Relaxed structures: SrF2

Films of SrF2 with (001) faces were cut to different thicknesses. Each has the bulk's composition, and bare surfaces. The in-plane lattice was held at the bulk's, and all atoms relaxed.

The (001) surface of SrF2 (Pnma), 3.7 Å film, relaxed in PBEsol (GPAW):
6
Lattice="6.2565 0 0 0 3.7694 0 0 0 15.4668" pbc="T T F"
F 2.722 2.827 6.59
F 5.589 0.942 6.815
Sr 1.588 0.942 7.488
Sr 4.668 2.827 7.979
F 0.667 2.827 8.652
F 3.534 0.942 8.877

The (001) surface of SrF2 (Pnma), 7.4 Å film, relaxed in PBEsol (GPAW):
12
Lattice="6.2565 0 0 0 3.7694 0 0 0 19.1634" pbc="T T F"
F 2.94 2.827 6.525
Sr 1.621 0.942 7.108
F 5.5 0.942 7.05
Sr 4.685 2.827 8.349
F 0.891 2.827 8.423
F 3.133 0.942 8.924
F 0.005 0.942 10.239
F 4.019 2.827 10.74
Sr 1.557 2.827 10.815
F 2.371 0.942 12.113
Sr 4.749 0.942 12.055
F 6.068 2.827 12.638

The (001) surface of SrF2 (Pnma), 11.1 Å film, relaxed in PBEsol (GPAW):
18
Lattice="6.2565 0 0 0 3.7694 0 0 0 22.86" pbc="T T F"
F 2.906 2.827 6.541
Sr 1.562 0.942 7.07
F 5.424 0.942 7.089
F 0.822 2.827 8.346
Sr 4.64 2.827 8.411
F 2.996 0.942 8.971
F 6.17 0.942 10.212
Sr 1.55 2.827 10.676
F 4.02 2.827 10.806
F 2.237 0.942 12.054
Sr 4.707 0.942 12.184
F 0.086 2.827 12.648
F 3.26 2.827 13.889
Sr 1.617 0.942 14.449
F 5.435 0.942 14.514
F 0.833 2.827 15.771
Sr 4.694 2.827 15.79
F 3.351 0.942 16.319

The (001) surface of SrF2 (Pnma), 14.8 Å film, relaxed in PBEsol (GPAW):
24
Lattice="6.2565 0 0 0 3.7694 0 0 0 26.5566" pbc="T T F"
F 2.929 2.827 6.536
Sr 1.585 0.942 7.06
F 5.445 0.942 7.092
F 0.843 2.827 8.337
Sr 4.665 2.827 8.418
F 3.015 0.942 8.965
F 6.201 0.942 10.234
Sr 1.588 2.827 10.653
F 4.072 2.827 10.815
F 2.288 0.942 11.995
Sr 4.73 0.942 12.222
F 0.176 2.827 12.685
F 3.305 2.827 13.872
Sr 1.602 0.942 14.334
F 5.416 0.942 14.561
F 0.944 2.827 15.742
Sr 4.716 2.827 15.904
F 3.073 0.942 16.323
F 6.144 0.942 17.591
Sr 1.537 2.827 18.139
F 3.971 2.827 18.219
F 2.317 0.942 19.465
Sr 4.714 0.942 19.497
F 6.057 2.827 20.021
